Relaxed structures: B4P3N

In B4P3N, every B atom was replaced by Al, Ga or In. Each began in the structure of B4P3N, and the atoms and the lattice relaxed within its symmetry.

B4P3N (P-43m), relaxed in PBE+D3 (Quantum ESPRESSO):
{"group": "P-43m", "cell": {"a": 4.321}, "sites": [["B", "4e", 0.2271, 0.2271, 0.7729], ["N", "1a", 0, 0, 0], ["P", "3c", 0, 0.5, 0.5]]}

B4P3N (P-43m), relaxed in r2SCAN (VASP):
{"group": "P-43m", "cell": {"a": 4.328}, "sites": [["B", "4e", 0.2282, 0.2282, 0.7718], ["N", "1a", 0, 0, 0], ["P", "3c", 0, 0.5, 0.5]]}

Al4P3N (P-43m), relaxed in PBE+D3 (Quantum ESPRESSO):
{"group": "P-43m", "cell": {"a": 5.186}, "sites": [["Al", "4e", 0.2224, 0.2224, 0.7776], ["N", "1a", 0, 0, 0], ["P", "3c", 0, 0.5, 0.5]]}

Ga4P3N (P-43m), relaxed in LDA (CP2K):
{"group": "P-43m", "cell": {"a": 5.174}, "sites": [["Ga", "4e", 0.2278, 0.2278, 0.7722], ["N", "1a", 0, 0, 0], ["P", "3c", 0, 0.5, 0.5]]}

In4P3N (P-43m), relaxed in LDA (CP2K):
{"group": "P-43m", "cell": {"a": 5.619}, "sites": [["In", "4e", 0.2288, 0.2288, 0.7712], ["N", "1a", 0, 0, 0], ["P", "3c", 0, 0.5, 0.5]]}
